Relaxed structures: InGaAl2O6

In InGaAl2O6, every O atom was replaced by S or Se. Each began in the structure of InGaAl2O6, and the atoms and the lattice relaxed within its symmetry.

InGaAl2O6 (Cm), relaxed in LDA (VASP):
{"group": "Cm", "cell": {"a": 10.77, "b": 3.172, "c": 6.559, "beta": 107.38}, "sites": [["Al", "2a", 0.0725, 0, 0.8279], ["Al", "2a", 0.352, 0, 0.6576], ["Ga", "2a", 0.1289, 0.5, 0.4571], ["In", "2a", 0.3461, 0.5, 0.1462], ["O", "2a", 0.0256, 0.5, 0.6967], ["O", "2a", 0.1771, 0, 0.6199], ["O", "2a", 0.2069, 0, 0.0536], ["O", "2a", 0.3084, 0.5, 0.4555], ["O", "2a", 0.3975, 0.5, 0.8477], ["O", "2a", 0.485, 0, 0.2379]]}

InGaAl2O6 (Cm), relaxed in PBE (CP2K):
{"group": "Cm", "cell": {"a": 10.955, "b": 3.239, "c": 6.765, "beta": 107.83}, "sites": [["Al", "2a", 0.0719, 0, 0.8273], ["Al", "2a", 0.3524, 0, 0.6601], ["Ga", "2a", 0.1299, 0.5, 0.4557], ["In", "2a", 0.3455, 0.5, 0.1455], ["O", "2a", 0.0259, 0.5, 0.702], ["O", "2a", 0.1773, 0, 0.6186], ["O", "2a", 0.2057, 0, 0.0493], ["O", "2a", 0.3091, 0.5, 0.4564], ["O", "2a", 0.3977, 0.5, 0.8464], ["O", "2a", 0.4848, 0, 0.2387]]}

InGaAl2S6 (Cm), relaxed in LDA (VASP):
{"group": "Cm", "cell": {"a": 15.56, "b": 3.585, "c": 9.848, "beta": 123.34}, "sites": [["Al", "2a", 0.1526, 0.5, 0.3131], ["Al", "2a", 0.4018, 0.5, 0.2155], ["Ga", "2a", 0.3658, 0, 0.5403], ["In", "2a", 0.1398, 0, 0.9244], ["S", "2a", 0.0026, 0.5, 0.3231], ["S", "2a", 0.033, 0.5, 0.7151], ["S", "2a", 0.0907, 0, 0.1222], ["S", "2a", 0.2168, 0, 0.5201], ["S", "2a", 0.2696, 0.5, 0.9609], ["S", "2a", 0.3273, 0.5, 0.3654]]}

InGaAl2S6 (Cm), relaxed in PBE (CP2K):
{"group": "Cm", "cell": {"a": 16.033, "b": 3.654, "c": 10.404, "beta": 124.42}, "sites": [["Al", "2a", 0.1518, 0.5, 0.3059], ["Al", "2a", 0.4014, 0.5, 0.2219], ["Ga", "2a", 0.3677, 0, 0.5369], ["In", "2a", 0.1378, 0, 0.9298], ["S", "2a", 0.0015, 0.5, 0.3165], ["S", "2a", 0.0338, 0.5, 0.7198], ["S", "2a", 0.0898, 0, 0.1215], ["S", "2a", 0.2167, 0, 0.5061], ["S", "2a", 0.2694, 0.5, 0.9749], ["S", "2a", 0.3301, 0.5, 0.3668]]}

InGaAl2Se6 (Cm), relaxed in LDA (VASP):
{"group": "Cm", "cell": {"a": 16.461, "b": 3.752, "c": 10.37, "beta": 123.83}, "sites": [["Al", "2a", 0.1528, 0.5, 0.3121], ["Al", "2a", 0.4013, 0.5, 0.2149], ["Ga", "2a", 0.3663, 0, 0.5417], ["In", "2a", 0.1407, 0, 0.928], ["Se", "2a", 0.0057, 0.5, 0.3315], ["Se", "2a", 0.036, 0.5, 0.7136], ["Se", "2a", 0.0849, 0, 0.116], ["Se", "2a", 0.2175, 0, 0.5242], ["Se", "2a", 0.2692, 0.5, 0.9553], ["Se", "2a", 0.3256, 0.5, 0.3627]]}

InGaAl2Se6 (Cm), relaxed in PBE (CP2K):
{"group": "Cm", "cell": {"a": 17.041, "b": 3.838, "c": 10.987, "beta": 125.02}, "sites": [["Al", "2a", 0.099, 0, 0.7781], ["Al", "2a", 0.348, 0, 0.6954], ["Ga", "2a", 0.1319, 0.5, 0.4619], ["In", "2a", 0.361, 0.5, 0.0666], ["Se", "2a", 0.1723, 0, 0.6361], ["Se", "2a", 0.2308, 0, 0.0307], ["Se", "2a", 0.2823, 0.5, 0.49], ["Se", "2a", 0.417, 0.5, 0.8861], ["Se", "2a", 0.4629, 0, 0.2818], ["Se", "2a", 0.4948, 0, 0.6733]]}
